Relaxed structures: SnGeSi

One point defect at a time was put into SnGeSi: Si vacancy (next to 3 Si and 1 Sn); Ge vacancy (next to 4 Sn); Sn vacancy (next to 4 Ge). The perfect cell has 24 atoms. Its lattice was held, and the atoms relaxed.

SnGeSi (P3m1), relaxed in r2SCAN (our DFT code):
{"group": "P3m1", "cell": {"a": 4.164, "c": 10.256}, "sites": [["Ge", "1a", 0, 0, 0.8509], ["Ge", "1c", "2/3", "1/3", 0.5003], ["Si", "1a", 0, 0, 0.0849], ["Si", "1b", "1/3", "2/3", 0.1512], ["Sn", "1b", "1/3", "2/3", 0.4059], ["Sn", "1c", "2/3", "1/3", 0.7568]]}

SnGeSi (P3m1), relaxed in LDA (CP2K):
{"group": "P3m1", "cell": {"a": 4.1, "c": 10.082}, "sites": [["Ge", "1a", 0, 0, 0.1502], ["Ge", "1c", "2/3", "1/3", 0.5], ["Si", "1a", 0, 0, 0.9148], ["Si", "1b", "1/3", "2/3", 0.8482], ["Sn", "1b", "1/3", "2/3", 0.5935], ["Sn", "1c", "2/3", "1/3", 0.2433]]}

A neutral Si vacancy (next to 3 Si and 1 Sn) in SnGeSi (P3m1), 24-atom cell, relaxed in r2SCAN (our DFT code):
{"group": "P3m1", "cell": {"a": 8.328, "c": 10.256}, "sites": [["Ge", "1b", "1/3", "2/3", 0.1489], ["Ge", "1c", "2/3", "1/3", 0.4891], ["Ge", "3d", 0.1429, 0.2857, 0.5072], ["Ge", "3d", 0.3271, 0.1636, 0.1331], ["Si", "1b", "1/3", "2/3", 0.9098], ["Si", "3d", 0.346, 0.173, 0.8968], ["Si", "3d", 0.501, 0.0021, 0.835], ["Sn", "1a", 0, 0, 0.791], ["Sn", "1c", "2/3", "1/3", 0.2279], ["Sn", "3d", 0.0068, 0.5034, 0.5778], ["Sn", "3d", 0.164, 0.328, 0.2448]]}

A neutral Si vacancy (next to 3 Si and 1 Sn) in SnGeSi (P3m1), 24-atom cell, relaxed in PBEsol (our DFT code):
{"group": "P3m1", "cell": {"a": 8.307, "c": 10.234}, "sites": [["Ge", "1a", 0, 0, 0.4914], ["Ge", "1c", "2/3", "1/3", 0.1503], ["Ge", "3d", 0.0761, 0.538, 0.5115], ["Ge", "3d", 0.1706, 0.3412, 0.1315], ["Si", "1c", "2/3", "1/3", 0.9099], ["Si", "3d", 0.1597, 0.3194, 0.8948], ["Si", "3d", 0.3332, 0.1666, 0.8321], ["Sn", "1a", 0, 0, 0.2305], ["Sn", "1b", "1/3", "2/3", 0.7926], ["Sn", "3d", 0.0054, 0.5027, 0.2491], ["Sn", "3d", 0.3499, 0.1749, 0.5729]]}

A neutral Si vacancy (next to 3 Si and 1 Sn) in SnGeSi (P3m1), 24-atom cell, relaxed in LDA (CP2K):
{"group": "P3m1", "cell": {"a": 8.201, "c": 10.082}, "sites": [["Ge", "1b", "1/3", "2/3", 0.1517], ["Ge", "1c", "2/3", "1/3", 0.4909], ["Ge", "3d", 0.1351, 0.2701, 0.5106], ["Ge", "3d", 0.3261, 0.163, 0.1333], ["Si", "1b", "1/3", "2/3", 0.9102], ["Si", "3d", 0.345, 0.1725, 0.8951], ["Si", "3d", 0.5003, 0.0007, 0.8327], ["Sn", "1a", 0, 0, 0.7886], ["Sn", "1c", "2/3", "1/3", 0.229], ["Sn", "3d", 0.0116, 0.5058, 0.5746], ["Sn", "3d", 0.1637, 0.3274, 0.2473]]}

A neutral Ge vacancy (next to 4 Sn) in SnGeSi (P3m1), 24-atom cell, relaxed in r2SCAN (our DFT code):
{"group": "P3m1", "cell": {"a": 8.328, "c": 10.256}, "sites": [["Ge", "1a", 0, 0, 0.1473], ["Ge", "3d", 0.0156, 0.5078, 0.1527], ["Ge", "3d", 0.332, 0.166, 0.4974], ["Si", "1a", 0, 0, 0.9118], ["Si", "1c", "2/3", "1/3", 0.8514], ["Si", "3d", 0.0034, 0.5017, 0.9165], ["Si", "3d", 0.1679, 0.3358, 0.8453], ["Sn", "1b", "1/3", "2/3", 0.2834], ["Sn", "1c", "2/3", "1/3", 0.5934], ["Sn", "3d", 0.1786, 0.3571, 0.5864], ["Sn", "3d", 0.3377, 0.1689, 0.2394]]}

A neutral Ge vacancy (next to 4 Sn) in SnGeSi (P3m1), 24-atom cell, relaxed in PBEsol (our DFT code):
{"group": "P3m1", "cell": {"a": 8.307, "c": 10.234}, "sites": [["Ge", "1c", "2/3", "1/3", 0.1415], ["Ge", "3d", 0.1566, 0.3133, 0.1515], ["Ge", "3d", 0.5066, 0.0132, 0.505], ["Si", "1b", "1/3", "2/3", 0.8489], ["Si", "1c", "2/3", "1/3", 0.9036], ["Si", "3d", 0.1648, 0.3295, 0.9144], ["Si", "3d", 0.3292, 0.1646, 0.8416], ["Sn", "1a", 0, 0, 0.295], ["Sn", "1b", "1/3", "2/3", 0.5893], ["Sn", "3d", 0.0046, 0.5023, 0.246], ["Sn", "3d", 0.2732, 0.1366, 0.5822]]}

A neutral Ge vacancy (next to 4 Sn) in SnGeSi (P3m1), 24-atom cell, relaxed in LDA (CP2K):
{"group": "P3m1", "cell": {"a": 8.201, "c": 10.082}, "sites": [["Ge", "1c", "2/3", "1/3", 0.1457], ["Ge", "3d", 0.1589, 0.3178, 0.1549], ["Ge", "3d", 0.5023, 0.0046, 0.5003], ["Si", "1b", "1/3", "2/3", 0.8508], ["Si", "1c", "2/3", "1/3", 0.9076], ["Si", "3d", 0.1647, 0.3293, 0.9165], ["Si", "3d", 0.3295, 0.1648, 0.8427], ["Sn", "1a", 0, 0, 0.2879], ["Sn", "1b", "1/3", "2/3", 0.5912], ["Sn", "3d", 0.0035, 0.5018, 0.2418], ["Sn", "3d", 0.2965, 0.1483, 0.5828]]}

A neutral Sn vacancy (next to 4 Ge) in SnGeSi (P3m1), 24-atom cell, relaxed in r2SCAN (our DFT code):
{"group": "P3m1", "cell": {"a": 8.328, "c": 10.256}, "sites": [["Ge", "1a", 0, 0, 0.4506], ["Ge", "1c", "2/3", "1/3", 0.1494], ["Ge", "3d", 0.1514, 0.3028, 0.1579], ["Ge", "3d", 0.5029, 0.0058, 0.5027], ["Si", "1b", "1/3", "2/3", 0.8537], ["Si", "1c", "2/3", "1/3", 0.9128], ["Si", "3d", 0.1651, 0.3302, 0.9206], ["Si", "3d", 0.3305, 0.1652, 0.8482], ["Sn", "1b", "1/3", "2/3", 0.5958], ["Sn", "3d", 0.0021, 0.5011, 0.2444], ["Sn", "3d", 0.3119, 0.1559, 0.5909]]}

A neutral Sn vacancy (next to 4 Ge) in SnGeSi (P3m1), 24-atom cell, relaxed in PBEsol (our DFT code):
{"group": "P3m1", "cell": {"a": 8.307, "c": 10.234}, "sites": [["Ge", "1a", 0, 0, 0.4308], ["Ge", "1c", "2/3", "1/3", 0.1494], ["Ge", "3d", 0.1277, 0.2554, 0.1655], ["Ge", "3d", 0.5017, 0.0033, 0.4981], ["Si", "1b", "1/3", "2/3", 0.8653], ["Si", "1c", "2/3", "1/3", 0.9109], ["Si", "3d", 0.1634, 0.3269, 0.9267], ["Si", "3d", 0.3281, 0.164, 0.8484], ["Sn", "1b", "1/3", "2/3", 0.6049], ["Sn", "3d", 0.0174, 0.5087, 0.2371], ["Sn", "3d", 0.3055, 0.1528, 0.5895]]}

A neutral Sn vacancy (next to 4 Ge) in SnGeSi (P3m1), 24-atom cell, relaxed in LDA (CP2K):
{"group": "P3m1", "cell": {"a": 8.201, "c": 10.082}, "sites": [["Ge", "1a", 0, 0, 0.4359], ["Ge", "1c", "2/3", "1/3", 0.1507], ["Ge", "3d", 0.1334, 0.2669, 0.1651], ["Ge", "3d", 0.5019, 0.0038, 0.4994], ["Si", "1b", "1/3", "2/3", 0.8619], ["Si", "1c", "2/3", "1/3", 0.9112], ["Si", "3d", 0.1637, 0.3274, 0.9254], ["Si", "3d", 0.3284, 0.1642, 0.8472], ["Sn", "1b", "1/3", "2/3", 0.6019], ["Sn", "3d", 0.0123, 0.5061, 0.2397], ["Sn", "3d", 0.3085, 0.1543, 0.5884]]}
